Relaxed structures: Ga3P2N

In Ga3P2N, every P atom was replaced by As or Sb. Each began in the structure of Ga3P2N, and the atoms and the lattice relaxed within its symmetry.

Ga3P2N (Cc), relaxed in r2SCAN (VASP):
{"group": "Cc", "cell": {"a": 6.279, "b": 10.904, "c": 6.235, "beta": 108.94}, "sites": [["Ga", "4a", 0.3771, 0.4183, 0.4824], ["Ga", "4a", 0.4286, 0.2238, 0.9838], ["Ga", "4a", 0.4417, 0.0661, 0.5309], ["N", "4a", 0.043, 0.4262, 0.3772], ["P", "4a", 0.0417, 0.2551, 0.875], ["P", "4a", 0.0428, 0.0882, 0.3758]]}

Ga3P2N (Cc), relaxed in PBE (SIESTA):
{"group": "Cc", "cell": {"a": 6.38, "b": 11.08, "c": 6.338, "beta": 108.95}, "sites": [["Ga", "4a", 0.3772, 0.4182, 0.4827], ["Ga", "4a", 0.4289, 0.2243, 0.9843], ["Ga", "4a", 0.4415, 0.0659, 0.5301], ["N", "4a", 0.0428, 0.4259, 0.377], ["P", "4a", 0.0418, 0.2551, 0.8751], ["P", "4a", 0.0428, 0.088, 0.3757]]}

Ga3As2N (Cc), relaxed in PBEsol (VASP):
{"group": "Cc", "cell": {"a": 6.428, "b": 11.21, "c": 6.356, "beta": 108.44}, "sites": [["As", "4a", 0.0414, 0.2554, 0.8751], ["As", "4a", 0.0443, 0.0911, 0.3765], ["Ga", "4a", 0.3675, 0.4201, 0.4778], ["Ga", "4a", 0.4307, 0.2161, 0.9794], ["Ga", "4a", 0.4478, 0.0629, 0.5386], ["N", "4a", 0.0432, 0.4297, 0.3776]]}

Ga3As2N (Cc), relaxed in PBE (SIESTA):
{"group": "Cc", "cell": {"a": 6.57, "b": 11.439, "c": 6.504, "beta": 108.58}, "sites": [["As", "4a", 0.0415, 0.2554, 0.8748], ["As", "4a", 0.0438, 0.0901, 0.3764], ["Ga", "4a", 0.3679, 0.4197, 0.4788], ["Ga", "4a", 0.4309, 0.2173, 0.9798], ["Ga", "4a", 0.4476, 0.0629, 0.5372], ["N", "4a", 0.0434, 0.4288, 0.378]]}

Ga3Sb2N (Cc), relaxed in PBEsol (VASP):
{"group": "Cc", "cell": {"a": 6.771, "b": 11.883, "c": 6.613, "beta": 107.23}, "sites": [["Ga", "4a", 0.3757, 0.059, 0.448], ["Ga", "4a", 0.3979, 0.2005, 0.0272], ["Ga", "4a", 0.4845, 0.4249, 0.5311], ["N", "4a", 0.2893, 0.0626, 0.1212], ["Sb", "4a", 0.2872, 0.4025, 0.1229], ["Sb", "4a", 0.2903, 0.2467, 0.6245]]}

Ga3Sb2N (Cc), relaxed in r2SCAN (VASP):
{"group": "Cc", "cell": {"a": 6.814, "b": 11.891, "c": 6.676, "beta": 107.74}, "sites": [["Ga", "4a", 0.3757, 0.059, 0.4495], ["Ga", "4a", 0.3981, 0.2026, 0.0274], ["Ga", "4a", 0.4835, 0.423, 0.5293], ["N", "4a", 0.2888, 0.0643, 0.1206], ["Sb", "4a", 0.2885, 0.4048, 0.1225], ["Sb", "4a", 0.2903, 0.2458, 0.6257]]}

Ga3Sb2N (Cc), relaxed in PBE (SIESTA):
{"group": "Cc", "cell": {"a": 6.927, "b": 12.123, "c": 6.789, "beta": 107.51}, "sites": [["Ga", "4a", 0.376, 0.0591, 0.4505], ["Ga", "4a", 0.3976, 0.2027, 0.0268], ["Ga", "4a", 0.4838, 0.4236, 0.5292], ["N", "4a", 0.2891, 0.0645, 0.1205], ["Sb", "4a", 0.2883, 0.4045, 0.1228], ["Sb", "4a", 0.2902, 0.2463, 0.6253]]}

Ga3As2N (Cc), held on the lattice of Ga3P2N, relaxed in PBEsol (VASP):
{"group": "Cc", "cell": {"a": 6.259, "b": 10.886, "c": 6.21, "beta": 108.81}, "sites": [["As", "4a", 0.0395, 0.2552, 0.8745], ["As", "4a", 0.0464, 0.0929, 0.3769], ["Ga", "4a", 0.3691, 0.4212, 0.4774], ["Ga", "4a", 0.4291, 0.2145, 0.9783], ["Ga", "4a", 0.4479, 0.0634, 0.541], ["N", "4a", 0.043, 0.4317, 0.3768]]}

Ga3As2N (Cc), held on the lattice of Ga3P2N, relaxed in PBE (SIESTA):
{"group": "Cc", "cell": {"a": 6.38, "b": 11.079, "c": 6.338, "beta": 108.95}, "sites": [["As", "4a", 0.0396, 0.2558, 0.8744], ["As", "4a", 0.046, 0.0916, 0.3767], ["Ga", "4a", 0.3695, 0.4204, 0.4781], ["Ga", "4a", 0.4294, 0.2159, 0.9786], ["Ga", "4a", 0.4476, 0.063, 0.5402], ["N", "4a", 0.043, 0.4306, 0.377]]}
